Hexagonal Ni2B from first principles

The starting structure is a calculated one from the Open Quantum Materials Database.

Method
We optimised the atoms and lattice with plane-wave r2SCAN in our DFT code, keeping the symmetry. We then ran the hybrid HSE06 (our DFT code) on the result. For comparison we relaxed it with PBEsol (our DFT code) and the machine-learned potential MACE-MPA-0.

Computing times, on virtual CPUs of a shared AMD EPYC server
Method | k-points | One run
r2SCAN (our DFT code) | 7×7×10 | 45 s on 1 CPU
r2SCAN (VASP) | 7×7×10 | not given
PBEsol (our DFT code) | 7×7×10 | 29 s on 1 CPU
r2SCAN (our DFT code, second run) | 7×7×10 | 27 s on 1 CPU
HSE06 (our DFT code) | 7×7×10 | 64 s on 6 CPUs
HISS (our DFT code) | 7×7×10 | 52 s on 6 CPUs
MACE-MPA-0 | n/a | under 1 s on 1 CPU
One run is the wall time to compute the 9-atom cell from scratch, at fixed geometry with those k-points, plus any analysis of its bands, orbitals and charges, which differs between methods.

The properties listed below are for a state with no moment on Ni. HSE06 tends to make a metal's bands too wide and its moments too large, so a GGA is often nearer to measurement. The density of states is a broadened average over interpolated bands, and can be 20% or more from the value at the Fermi level itself.

Structure
The crystal is hexagonal (P-62m). Its primitive cell in fractional coordinates:
a, b, c = 5.391, 5.391, 3.112 Å; α, β, γ = 90°, 90°, 120°
B 0 0 0
B 0.3333 0.6667 0.5
B 0.6667 0.3333 0.5
Ni 0.4033 0 0
Ni 0.5967 0.5967 0
Ni 0 0.4033 0
Ni 0.7406 0 0.5
Ni 0.2594 0.2594 0.5
Ni 0 0.7406 0.5

Properties
Property | r2SCAN | HSE06 | PBEsol | MACE-MPA-0
Formation energy (eV/atom) | −0.224 | n/a | −0.286 | −0.240
Volume per atom (Å³) | 8.70 | n/a | 8.65 | 8.89
Bulk modulus (GPa) | n/a | n/a | 276 | 233
Density of states at E_F (states/eV per atom) | 0.63 | 0.40 | 0.65 | n/a
Shear modulus (GPa) | n/a | n/a | 81 | 73
Debye temperature from elasticity (K) | n/a | n/a | 514 | 491
Highest phonon at Γ (cm⁻¹) | n/a | n/a | 569 | 518

It has no band gap in r2SCAN, and the states at the Fermi level are mainly Ni d. It has none in HSE06 or HISS either.

Experiment
A sample of this composition has been made, with a cell that fits I4/mcm (Shahbazi et al., 2018).

Stability
At 0 K, PBEsol finds an imaginary vibration in a supercell of 144 atoms, which may only come from too few k-points.